Relaxed structures: H2HgNCl

One point defect at a time was put into H2HgNCl: N vacancy; H interstitial; N interstitial. The perfect cell has 40 atoms. Its lattice was held, and the atoms relaxed.

H2HgNCl (Pmma), relaxed in rVV10:
{"group": "Pmma", "cell": {"a": 6.879, "b": 4.384, "c": 5.112}, "sites": [["Cl", "2f", 0.25, 0.5, 0.2832], ["H", "4k", 0.25, 0.1884, 0.6373], ["Hg", "2a", 0, 0, 0], ["N", "2e", 0.25, 0, 0.7593]]}

A neutral N vacancy in H2HgNCl (Pmma), 40-atom cell, spin-polarized, relaxed in rVV10:
{"group": "Imm2", "cell": {"a": 8.769, "b": 13.758, "c": 10.225}, "sites": [["Cl", "4c", 0.2407, 0, 0.648], ["Cl", "4c", 0.2446, 0, 0.1289], ["Cl", "8e", 0.2365, 0.2673, 0.8643], ["H", "4c", 0.0434, 0.5, 0.7798], ["H", "4c", 0.0938, 0, 0.8254], ["H", "4c", 0.0945, 0, 0.3128], ["H", "4c", 0.0947, 0.5, 0.3209], ["H", "8e", 0.094, 0.2497, 0.679], ["H", "8e", 0.0942, 0.2501, 0.187], ["Hg", "4d", 0, 0.1261, 0.4923], ["Hg", "4d", 0, 0.1283, 0.004], ["Hg", "4d", 0, 0.3755, 0.5025], ["Hg", "4d", 0, 0.3961, 0.0206], ["N", "2a", 0, 0, 0.3735], ["N", "2a", 0, 0, 0.8863], ["N", "2b", 0, 0.5, 0.381], ["N", "4d", 0, 0.249, 0.6178], ["N", "4d", 0, 0.2526, 0.1262]]}

A neutral H interstitial in H2HgNCl (Pmma), 40-atom cell, spin-polarized, relaxed in rVV10:
41
Lattice="0 -8.7688 0 -6.8789 -4.3844 -5.1124 6.8789 4.3844 -5.1124" pbc="T T T"
H 0.9 -4.901 -9.371
N 1.745 -4.617 -8.86
Cl -1.298 -6.587 -8.626
H 1.581 -3.716 -8.376
H 1.707 -0.833 -8.43
H 1.695 0.814 -8.334
H 1.897 -5.331 -8.117
H -1.689 -9.626 -6.953
H -1.696 -3.479 -6.964
H -1.743 -7.977 -6.883
H -1.731 -5.133 -6.943
Cl -4.489 -6.623 -6.697
Cl 1.58 -2.228 -6.665
Cl 1.907 -6.649 -6.421
N 5.089 -4.138 -6.358
N -1.713 -8.828 -6.294
N -1.717 -4.298 -6.332
N 5.241 -0.393 -6.179
H 5.79 -1.159 -5.771
Hg -3.46 -8.914 -5.091
Hg -0.011 -4.373 -5.102
Hg -3.435 -4.292 -5.096
Hg 3.408 -4.29 -5.101
Hg 0.022 -0.01 -5.089
Hg 3.5 -0.205 -5.05
N -5.168 -4.358 -3.893
N 1.697 -4.388 -3.872
N 1.749 -0.024 -3.867
Cl -1.791 -6.568 -3.812
Cl 4.849 2.244 -3.621
Cl -1.67 -2.169 -3.54
H 1.721 -5.235 -3.278
H 1.792 0.839 -3.299
H 1.707 -3.586 -3.223
H 1.721 -0.807 -3.195
H -1.814 -5.015 -2.053
H -1.808 -9.301 -1.925
H -1.8 -7.656 -1.812
Cl 1.59 -6.528 -1.42
Hg -0.35 -2.829 -0.93
Hg -0.027 -8.645 -0.022

A neutral N interstitial in H2HgNCl (Pmma), 40-atom cell, spin-polarized, relaxed in rVV10:
41
Lattice="0 -8.7688 0 -6.8789 -4.3844 -5.1124 6.8789 4.3844 -5.1124" pbc="T T T"
Hg 0.001 -0.086 -10.207
Cl -1.819 -6.647 -8.848
Cl -1.764 -2.305 -8.771
N 1.084 -4.338 -8.732
H 1.708 0.825 -8.378
H 1.706 -0.834 -8.308
H 2.727 -3.502 -8.054
H 0.673 -3.779 -7.969
H -1.509 -8.039 -7.153
H -1.496 -9.7 -7.094
H -1.765 -5.337 -6.952
H -1.757 -3.685 -6.95
N -1.527 -8.849 -6.509
Cl 1.721 -6.655 -6.504
N 4.983 -0.063 -6.497
Cl 1.704 -2.216 -6.446
N -1.746 -4.512 -6.328
N 5.173 -4.51 -6.338
Hg -3.241 -8.803 -5.302
Hg -3.456 -4.463 -5.086
Hg -0.015 -4.512 -5.092
Hg 3.441 -4.515 -5.108
Hg 0.07 -0.026 -5.112
Hg 3.381 -0.015 -5.108
N 1.719 -4.471 -3.875
N -5.17 -4.417 -3.849
N 1.723 -0.012 -3.784
N -4.486 -8.533 -3.672
Cl -1.641 -2.256 -3.748
Cl -1.644 -6.677 -3.646
H 1.721 -3.624 -3.282
H 1.721 -5.273 -3.221
H 1.724 -0.84 -3.164
H 1.72 0.822 -3.175
H -1.939 -5.281 -1.995
H -1.897 -3.621 -2.006
H -1.689 -9.717 -1.855
H -1.696 -8.066 -1.845
Cl 1.702 -2.286 -1.419
Cl 1.749 -6.528 -1.315
Hg -0.175 -4.473 -0.169
